Crystal record: WPtSi (Amm2)

This crystal was modelled from WNiSi (Amm2) by replacing Ni by Pt.

Structure relaxed by PBE in the program VASP. Relaxed separately: the machine-learned potential SevenNet-l3i5.

Computing times, on virtual CPUs of a shared server
Method | k-points | One run
PBE (VASP) | 4×8×8 | 3.6 min on 2 CPUs
r2SCAN (VASP) | 4×8×8 | 5.6 min on 12 CPUs
SevenNet-l3i5 | n/a | under 1 s on 1 CPU
One run is the wall time to compute the 12-atom cell from scratch, at fixed geometry with those k-points, plus any analysis of its bands, orbitals and charges, which differs between methods.

A machine-learned potential finds that this structure, once disturbed, distorts and gains at least 114 meV per atom. The density of states is a broadened average over interpolated bands, and can be 20% or more from the value at the Fermi level itself.

Property | Method and value
Formation energy (eV/atom) | PBE gives 0.018, SevenNet-l3i5 gives −0.083
Volume per atom (Å³) | PBE gives 15.01, SevenNet-l3i5 gives 15.13
Density of states within 0.4 eV of E_F (states/eV per atom) | PBE gives 0.56

It has no band gap in PBE, and the states at the Fermi level are mainly W d and Pt d.

At 0 K, SevenNet-l3i5 finds it unstable, with imaginary vibration at the zone centre (down to 76i cm⁻¹).

The crystal is orthorhombic (Amm2). Its primitive cell in POSCAR format:
WPtSi
1.0
0 7.8371 0
2.5757 0 -4.4607
-2.5757 0 -4.4607
Si Pt W
4 4 4
Direct
0 0.371 0.8456
0 0.8456 0.371
0.738 0.9953 0.9953
0.262 0.9953 0.9953
0.5 0.1604 0.1604
0.5 0.651 0.1589
0.5 0.1589 0.651
0 0.8669 0.8669
0.1732 0.3373 0.3373
0.2801 0.6406 0.6406
0.7199 0.6406 0.6406
0.8268 0.3373 0.3373